Zr5Co (P4/mmm)

This crystal was derived from Ti5Ru (P4/mmm) by replacing Ru by Co, then replacing Ti by Zr.

How was it computed?
The DFT code relaxed the cell in r2SCAN, with the DFT code's soft PAW datasets, plane waves to 500 eV, Gaussian smearing of 0.1 eV. A copy was also relaxed with the hybrid HSE06, PBEsol and the machine-learned potential PET-OMat-S.

Computing times, on virtual CPUs of a shared AMD EPYC server
Method | k-points | One run
r2SCAN | 12×12×3 | 47 s on 1 CPU
PBEsol | 12×12×3 | 31 s on 1 CPU
r2SCAN+rVV10 | 12×12×3 | 33 s on 1 CPU
HSE06 | 10×10×3 | 73 s on 4 CPUs
PET-OMat-S | n/a | under 1 s on 1 CPU
One run is the wall time to compute the 6-atom cell from scratch, at fixed geometry with those k-points, plus any analysis of its bands, orbitals and charges, which differs between methods.

The properties listed below are for a state with no moment on Co. HSE06 tends to make a metal's bands too wide and its moments too large, so a GGA is often nearer to measurement. The density of states is a broadened average over interpolated bands, and can be 20% or more from the value at the Fermi level itself.

Where are the atoms?
{"space_group": "P4/mmm (No. 123)", "abc_angstrom": [3.219, 3.219, 11.986], "angles": [90, 90, 90], "sites": [["Zr", "1a", 0, 0, 0], ["Zr", "2g", 0, 0, 0.3707], ["Zr", "2h", 0.5, 0.5, 0.1895], ["Co", "1d", 0.5, 0.5, 0.5]]}

What does the calculation predict?
Formation energy (eV/atom): r2SCAN gives −0.030, HSE06 gives 0.051, PBEsol gives −0.097, PET-OMat-S gives −0.081
Volume per atom (Å³): r2SCAN gives 20.70, HSE06 gives 20.66, PBEsol gives 19.88, PET-OMat-S gives 20.79
Bulk modulus (GPa): HSE06 gives 107, PBEsol gives 112, PET-OMat-S gives 95
Density of states at E_F (states/eV per atom): r2SCAN gives 1.05, HSE06 gives 0.83, PBEsol gives 1.07
Shear modulus (GPa): HSE06 gives 43, PBEsol gives 39, PET-OMat-S gives 30
Debye temperature from elasticity (K): HSE06 gives 302, PBEsol gives 289, PET-OMat-S gives 254

It has no band gap in r2SCAN, and the states at the Fermi level are mainly Zr d. It has none in HSE06 either.

What is known of its stability?
At 0 K, r2SCAN finds no imaginary vibration at the zone centre.